Relaxed structures: Hf4Zr2Ti2AsS15

A second As atom was put on S sites at different distances from the first, in As-doped Hf2ZrTiS8. All runs used one cell of 24 atoms, in which the atoms and the lattice relaxed.

Hf4Zr2Ti2AsS15 (P1), relaxed in r2SCAN+D3(BJ):
24
Lattice="-1.5334 3.5899 6.0336 1.5155 3.5924 -6.0397 -11.8911 -1.7664 0.0367" pbc="T T T"
S -0.343 3.578 -4.324
S -3.649 3.604 -3.153
Ti 0.729 1.857 -3.072
As -6.925 1.796 -2.885
S -10.021 1.818 -1.738
Zr -5.548 0.009 -1.47
Zr -5.563 3.596 -1.475
S -1.083 1.81 -1.42
S -1.084 5.375 -1.434
S -4.398 1.807 -0.082
S -4.402 5.393 -0.08
Hf -11.859 1.823 0.028
S -7.499 0.005 0.196
S -7.511 3.591 0.194
S -10.79 0.023 1.439
S -10.806 3.644 1.449
Hf -6.352 1.801 1.535
Hf -6.327 5.392 1.53
S -1.84 3.58 1.706
S -5.169 3.597 2.882
Ti -12.628 0.094 3.07
S -8.254 1.8 3.174
S -11.566 1.814 4.325
Hf -1.535 3.594 6.012

Hf4Zr2Ti2AsS15 (P1), relaxed in rVV10:
24
Lattice="-1.5472 3.6315 6.0994 1.5246 3.634 -6.1067 -11.9242 -1.779 0.0512" pbc="T T T"
S -0.377 3.604 -4.396
Ti 0.693 1.923 -3.154
S -3.641 3.648 -3.177
As -6.97 1.813 -2.906
S -10.044 1.841 -1.754
Zr -5.551 0.01 -1.476
Zr -5.573 3.636 -1.482
S -1.099 5.439 -1.463
S -1.106 1.831 -1.432
S -4.393 1.829 -0.077
S -4.397 5.455 -0.076
Hf -11.896 1.845 0.041
S -7.528 0.002 0.207
S -7.544 3.633 0.205
S -10.809 0.032 1.46
S -10.84 3.699 1.486
Hf -6.374 1.822 1.56
Hf -6.34 5.454 1.555
S -1.863 3.613 1.727
S -5.17 3.638 2.924
Ti -12.643 0.149 3.161
S -8.291 1.82 3.223
S -11.577 1.83 4.403
Hf -1.554 3.64 6.074

Hf2ZrTiAsS7 (P1), close pair, relaxed in r2SCAN+D3(BJ):
24
Lattice="-1.3353 3.6218 6.16 1.3319 3.6205 -6.1607 -11.5902 -1.804 -0.2556" pbc="T T T"
Hf -4.932 1.806 -4.611
S -0.401 3.614 -4.521
S -3.714 3.553 -3.225
As -7.046 1.804 -2.755
As -9.432 1.79 -2.362
S -0.996 1.881 -1.6
S -1.008 5.375 -1.604
Zr -5.497 -0.018 -1.445
Zr -5.5 3.64 -1.447
Hf -11.507 1.817 -0.355
S -4.303 1.807 -0.118
S -4.373 5.429 -0.046
S -7.372 0.029 0.289
S -7.373 3.579 0.288
S -10.417 -0.018 0.931
S -10.418 3.663 0.922
Hf -6.166 1.806 1.622
S -1.715 3.613 1.562
Ti -12.192 0.099 2.618
Ti -0.637 5.46 2.833
S -5.04 3.677 2.936
S -7.996 1.807 3.326
S -11.117 1.805 3.9
Hf -1.302 3.621 5.947

Hf2ZrTiAsS7 (P1), close pair, relaxed in rVV10:
24
Lattice="-1.3438 3.6573 6.2245 1.3414 3.6594 -6.2271 -11.679 -1.8241 -0.26" pbc="T T T"
Hf -4.927 1.831 -4.654
S -0.433 3.639 -4.59
S -3.714 3.604 -3.248
As -7.08 1.83 -2.78
As -9.521 1.796 -2.403
S -1.032 1.884 -1.628
S -1.043 5.43 -1.639
Zr -5.513 -0.018 -1.451
Zr -5.518 3.681 -1.452
Hf -11.64 1.818 -0.36
S -4.314 1.833 -0.109
S -4.359 5.488 -0.043
S -7.416 0.027 0.302
S -7.42 3.629 0.3
S -10.504 -0.021 0.922
S -10.508 3.68 0.917
Hf -6.205 1.829 1.646
S -1.776 3.642 1.573
Ti -12.299 0.121 2.657
Ti -0.683 5.531 2.828
S -5.048 3.712 2.979
S -8.05 1.833 3.377
S -11.198 1.806 3.931
Hf -1.317 3.649 5.999

Hf2ZrTiAsS7 (P1), middle pair, relaxed in r2SCAN+D3(BJ):
24
Lattice="-1.5508 3.5798 5.9996 1.5172 3.6247 -6.035 -11.8838 -1.7463 0.0629" pbc="T T T"
S -0.371 3.604 -4.281
As -3.481 3.612 -3.103
Ti 0.742 1.84 -3.02
As -6.9 1.847 -2.921
S -10.019 1.868 -1.693
Zr -5.578 3.642 -1.472
S -1.098 1.831 -1.412
S -1.114 5.372 -1.439
S -4.411 1.827 -0.085
S -4.385 5.42 -0.102
Hf -0.057 0.006 -0.001
Hf -11.849 1.86 0.057
S -7.549 3.626 0.145
S -7.489 0.003 0.155
S -10.81 0.039 1.472
Hf -6.388 1.805 1.504
S -10.822 3.705 1.461
Hf -6.347 5.394 1.457
S -1.851 3.588 1.708
S -5.18 3.605 2.834
Ti -12.644 0.104 3.076
S -8.266 1.812 3.154
S -11.601 1.847 4.355
Zr -7.058 3.615 4.517

Hf2ZrTiAsS7 (P1), middle pair, relaxed in rVV10:
24
Lattice="-1.566 3.6198 6.0636 1.5324 3.6629 -6.0979 -11.9513 -1.7655 0.076" pbc="T T T"
S -0.385 3.622 -4.333
Ti 0.749 1.913 -3.052
As -3.467 3.648 -3.118
As -6.969 1.863 -2.944
S -10.056 1.863 -1.693
Zr -5.608 3.682 -1.48
S -1.126 5.426 -1.457
S -1.113 1.85 -1.429
S -4.426 1.845 -0.079
S -4.401 5.476 -0.096
Hf -0.065 -0.001 -0.003
Hf -11.907 1.876 0.068
S -7.543 0 0.162
S -7.603 3.663 0.151
S -10.865 0.035 1.505
Hf -6.433 1.819 1.527
S -10.872 3.744 1.489
Hf -6.385 5.452 1.48
S -1.878 3.614 1.72
S -5.203 3.642 2.874
Ti -12.719 0.171 3.114
S -8.328 1.831 3.199
S -11.654 1.852 4.422
Zr -7.097 3.659 4.571

Hf2ZrTiAsS7 (P1), far pair, relaxed in r2SCAN+D3(BJ):
24
Lattice="-1.5729 3.5969 6.0269 1.5661 3.5965 -6.0284 -11.9038 -1.7871 0.1199" pbc="T T T"
Hf 1.497 3.599 -6.002
S -0.333 3.598 -4.31
S -3.631 3.618 -3.12
As -6.896 1.801 -2.862
S -10.019 1.812 -1.615
Zr -5.532 0.007 -1.44
S -1.074 1.814 -1.413
Zr -5.54 3.598 -1.44
S -1.075 5.382 -1.415
S -4.418 1.804 -0.033
S -4.39 5.398 -0.042
Hf -11.85 1.811 0.114
S -7.511 -0.011 0.203
S -7.517 3.612 0.203
S -10.813 -0.005 1.535
S -10.817 3.632 1.536
Hf -6.397 1.803 1.555
Hf -6.331 5.398 1.565
S -1.838 3.598 1.718
S -5.198 3.584 2.905
Ti -0.795 1.806 3.006
Ti -0.801 5.39 3.006
S -8.297 1.802 3.203
As -11.448 1.812 4.444

Hf2ZrTiAsS7 (P1), far pair, relaxed in rVV10:
24
Lattice="-1.5867 3.6357 6.0928 1.5802 3.6368 -6.0951 -11.9556 -1.8071 0.1355" pbc="T T T"
Hf 1.49 3.638 -6.066
S -0.352 3.638 -4.36
S -3.625 3.661 -3.144
As -6.944 1.821 -2.882
S -10.055 1.831 -1.623
Zr -5.54 0.009 -1.444
S -1.096 1.833 -1.432
Zr -5.549 3.637 -1.445
S -1.097 5.439 -1.435
S -4.418 1.826 -0.023
S -4.387 5.458 -0.034
Hf -11.9 1.83 0.123
S -7.548 -0.013 0.213
S -7.553 3.655 0.213
S -10.856 -0.009 1.562
Hf -6.427 1.823 1.581
S -10.86 3.672 1.562
Hf -6.347 5.458 1.593
S -1.866 3.636 1.732
S -5.205 3.623 2.948
Ti -0.814 1.83 3.035
Ti -0.822 5.442 3.034
S -8.341 1.822 3.254
As -11.479 1.831 4.504

Hf2ZrTiS8 (P1), relaxed in rVV10:
24
Lattice="-1.5776 3.6369 6.0867 1.5772 3.6367 -6.0866 -12.0301 -1.8176 0.1048" pbc="T T T"
S -0.343 3.607 -4.383
Ti 0.697 1.92 -3.164
S -3.665 3.626 -3.146
S -6.787 1.807 -2.864
S -10.154 1.804 -1.65
Zr -5.618 3.627 -1.469
S -1.077 5.464 -1.461
S -1.109 1.821 -1.419
S -4.449 1.809 -0.065
S -4.449 5.443 -0.065
Hf 0 0.008 -0.001
Hf -0.001 3.62 -0.001
S -7.582 -0.01 0.199
S -7.585 3.625 0.2
S -10.922 0.004 1.524
Hf -6.414 1.809 1.573
S -10.954 3.647 1.566
Hf -6.415 5.445 1.572
S -1.876 3.621 1.755
S -5.241 3.626 2.94
S -8.364 1.809 3.222
Ti -12.726 0.102 3.269
S -11.687 1.79 4.488
Zr -7.19 3.628 4.619
